Relaxed structures: Cd2ZnS2Te

Films of Cd2ZnS2Te with (010) faces were cut to different thicknesses. Each has the bulk's composition, and bare surfaces. Indices refer to the conventional cell of the ordered crystal (Cm). The in-plane lattice was held at the bulk's, and all atoms relaxed.

The (010) surface of Cd2ZnS2Te (Cm), 4.1 Å film, relaxed in HSE06:
12
Lattice="12.7238 -0.0024 0 -0.0693 5.9363 0 0 0 15.0661" pbc="T T F"
Te 8.572 4.133 5.941
S 12.612 4.159 6.529
S 4.127 4.368 6.497
Zn 10.673 3.133 7.138
Cd 6.225 3.176 7.069
Cd 2.064 3.283 7.376
Cd 8.461 0.314 7.69
Zn 4.346 0.166 7.928
Cd 12.621 0.207 7.997
S 6.285 1.192 8.537
S 10.523 1.399 8.569
Te 2.245 1.166 9.125

The (010) surface of Cd2ZnS2Te (Cm), 4.1 Å film, relaxed in PBEsol:
12
Lattice="12.5803 -0.0006 0 -0.0677 5.8707 0 0 0 15.0661" pbc="T T F"
Te 8.481 4.085 5.963
S 12.461 4.11 6.496
S 4.085 4.324 6.474
Cd 6.155 3.14 7.102
Zn 10.557 3.097 7.162
Cd 2.038 3.258 7.376
Cd 8.362 0.323 7.69
Zn 4.301 0.162 7.904
Cd 12.479 0.204 7.964
S 6.205 1.175 8.57
S 10.409 1.388 8.592
Te 2.224 1.149 9.104

The (010) surface of Cd2ZnS2Te (Cm), 4.1 Å film, relaxed in r2SCAN:
12
Lattice="12.7056 -0.0083 0 -0.072 5.9142 0 0 0 15.0661" pbc="T T F"
Te 8.566 4.101 5.942
S 12.584 4.126 6.515
S 4.12 4.359 6.492
Zn 10.658 3.118 7.146
Cd 6.215 3.168 7.09
Cd 2.057 3.278 7.388
Cd 8.446 0.317 7.678
Zn 4.341 0.165 7.92
Cd 12.604 0.206 7.976
S 6.267 1.173 8.551
S 10.509 1.397 8.574
Te 2.249 1.148 9.124

The (010) surface of Cd2ZnS2Te (Cm), 6.2 Å film, relaxed in HSE06:
18
Lattice="12.7238 -0.0024 0 -0.0693 5.9363 0 0 0 17.1322" pbc="T T F"
Te 8.561 4.361 6.113
S 12.513 4.338 6.407
S 4.24 4.514 6.514
Cd 6.236 3.077 6.849
Cd 2.043 3.414 6.798
Zn 10.678 3.117 6.945
S 6.268 1.219 8.566
Te 2.204 1.254 8.566
S 10.576 1.468 8.566
Zn 4.342 5.646 8.566
Cd 12.47 5.718 8.566
Cd 8.418 5.812 8.566
Zn 10.678 3.117 10.187
Cd 6.236 3.077 10.283
Cd 2.043 3.414 10.335
S 4.24 4.514 10.618
S 12.513 4.338 10.725
Te 8.561 4.361 11.019

The (010) surface of Cd2ZnS2Te (Cm), 6.2 Å film, relaxed in PBEsol:
18
Lattice="12.5803 -0.0006 0 -0.0677 5.8707 0 0 0 17.1322" pbc="T T F"
Te 8.474 4.318 6.125
S 12.361 4.298 6.403
S 4.195 4.484 6.518
Cd 6.171 3.058 6.903
Cd 2.016 3.394 6.857
Zn 10.558 3.092 6.994
Te 2.184 1.217 8.566
S 6.196 1.182 8.566
S 10.454 1.436 8.566
Zn 4.298 5.563 8.566
Cd 12.323 5.629 8.566
Cd 8.326 5.724 8.566
Zn 10.558 3.092 10.138
Cd 6.171 3.058 10.229
Cd 2.016 3.394 10.276
S 4.195 4.484 10.614
S 12.361 4.298 10.73
Te 8.474 4.318 11.008

The (010) surface of Cd2ZnS2Te (Cm), 6.2 Å film, relaxed in r2SCAN:
18
Lattice="12.7056 -0.0083 0 -0.072 5.9142 0 0 0 17.1322" pbc="T T F"
Te 8.556 4.336 6.107
S 12.481 4.313 6.402
S 4.237 4.505 6.518
Cd 2.035 3.416 6.825
Cd 6.231 3.065 6.872
Zn 10.659 3.113 6.967
Te 2.207 1.233 8.566
S 6.256 1.188 8.566
S 10.555 1.464 8.566
Zn 4.337 5.61 8.566
Cd 12.439 5.686 8.566
Cd 8.407 5.769 8.566
Zn 10.659 3.113 10.165
Cd 6.231 3.065 10.26
Cd 2.035 3.416 10.307
S 4.237 4.505 10.614
S 12.481 4.313 10.73
Te 8.556 4.336 11.025

The (010) surface of Cd2ZnS2Te (Cm), 8.3 Å film, relaxed in HSE06:
24
Lattice="12.7238 -0.0024 0 -0.0693 5.9363 0 0 0 19.1983" pbc="T T F"
Te 8.578 4.295 6.001
S 12.511 4.327 6.388
S 4.233 4.549 6.517
Cd 6.242 3.159 6.946
Cd 2.045 3.463 6.901
Zn 10.678 3.151 7.045
Cd 8.485 0.03 8.259
Zn 4.329 5.744 8.489
Cd 12.472 5.762 8.453
Te 2.195 1.31 8.629
S 6.251 1.278 8.6
S 10.596 1.5 8.642
S 12.578 4.245 10.599
Te 8.523 4.277 10.57
S 4.199 4.469 10.557
Cd 6.145 2.795 10.745
Zn 10.726 2.774 10.709
Cd 2.088 2.999 10.939
Zn 4.351 0.184 12.153
Cd 12.638 0.19 12.253
Cd 8.441 0.494 12.298
S 10.63 1.579 12.682
S 6.184 1.36 12.81
Te 2.251 1.328 13.197

The (010) surface of Cd2ZnS2Te (Cm), 8.3 Å film, relaxed in PBEsol:
24
Lattice="12.5803 -0.0006 0 -0.0677 5.8707 0 0 0 19.1983" pbc="T T F"
Te 8.49 4.251 6.034
S 12.36 4.284 6.391
S 4.191 4.515 6.527
Cd 6.178 3.143 7.021
Cd 2.019 3.448 6.963
Zn 10.56 3.131 7.106
Cd 8.391 0.021 8.281
Zn 4.284 5.666 8.498
Cd 12.325 5.686 8.458
S 6.176 1.249 8.626
Te 2.174 1.281 8.637
S 10.475 1.48 8.666
S 4.151 4.416 10.532
Te 8.431 4.216 10.561
S 12.433 4.184 10.572
Zn 10.608 2.73 10.701
Cd 6.068 2.751 10.74
Cd 2.067 2.957 10.917
Zn 4.304 0.196 12.093
Cd 12.502 0.208 12.177
Cd 8.343 0.513 12.235
S 10.515 1.579 12.671
S 6.103 1.349 12.807
Te 2.234 1.316 13.164

The (010) surface of Cd2ZnS2Te (Cm), 8.3 Å film, relaxed in r2SCAN:
24
Lattice="12.7056 -0.0083 0 -0.072 5.9142 0 0 0 19.1983" pbc="T T F"
Te 8.573 4.265 6.003
S 12.479 4.299 6.379
S 4.234 4.543 6.526
Cd 2.038 3.476 6.93
Cd 6.239 3.153 6.984
Zn 10.661 3.143 7.067
Cd 8.474 0.017 8.263
Cd 12.441 5.73 8.448
Zn 4.322 5.715 8.496
Te 2.196 1.293 8.623
S 6.237 1.254 8.617
S 10.578 1.497 8.648
Te 8.513 4.246 10.575
S 12.554 4.207 10.581
S 4.189 4.458 10.55
Cd 6.124 2.778 10.75
Zn 10.711 2.754 10.703
Cd 2.086 2.978 10.935
Zn 4.345 0.191 12.131
Cd 12.627 0.192 12.214
Cd 8.427 0.514 12.269
S 10.623 1.581 12.672
S 6.162 1.346 12.82
Te 2.256 1.312 13.195
